Relaxed structures: WRu3Al2

Biaxial strain was applied to WRu3Al2 in the (100) plane. Positive strain is tensile. The atoms and the rest of the lattice relaxed, so that the only stress is the imposed one.

WRu3Al2 (P4/mmm), -2% biaxial strain in the (100) plane, relaxed in r2SCAN:
{"group": "Pmmm", "cell": {"a": 2.956, "b": 3.083, "c": 8.931}, "sites": [["Al", "2q", 0, 0, 0.3449], ["Ru", "1h", 0.5, 0.5, 0.5], ["Ru", "2t", 0.5, 0.5, 0.1709], ["W", "1a", 0, 0, 0]]}

WRu3Al2 (P4/mmm), -1% biaxial strain in the (100) plane, relaxed in r2SCAN:
{"group": "Pmmm", "cell": {"a": 2.986, "b": 3.047, "c": 9.022}, "sites": [["Al", "2q", 0, 0, 0.3449], ["Ru", "1h", 0.5, 0.5, 0.5], ["Ru", "2t", 0.5, 0.5, 0.1708], ["W", "1a", 0, 0, 0]]}

WRu3Al2 (P4/mmm), +1% biaxial strain in the (100) plane, relaxed in r2SCAN:
{"group": "Pmmm", "cell": {"a": 2.987, "b": 3.046, "c": 9.205}, "sites": [["Al", "2q", 0, 0, 0.3448], ["Ru", "1h", 0.5, 0.5, 0.5], ["Ru", "2t", 0.5, 0.5, 0.1702], ["W", "1a", 0, 0, 0]]}

WRu3Al2 (P4/mmm), +2% biaxial strain in the (100) plane, relaxed in r2SCAN:
{"group": "Pmmm", "cell": {"a": 2.961, "b": 3.076, "c": 9.296}, "sites": [["Al", "2q", 0, 0, 0.3446], ["Ru", "1h", 0.5, 0.5, 0.5], ["Ru", "2t", 0.5, 0.5, 0.1698], ["W", "1a", 0, 0, 0]]}

WRu3Al2 (P4/mmm), +2% biaxial strain in the (100) plane, other dimensions held, relaxed in r2SCAN:
{"group": "Pmmm", "cell": {"a": 3.016, "b": 3.076, "c": 9.296}, "sites": [["Al", "2q", 0, 0, 0.3452], ["Ru", "1h", 0.5, 0.5, 0.5], ["Ru", "2t", 0.5, 0.5, 0.1685], ["W", "1a", 0, 0, 0]]}
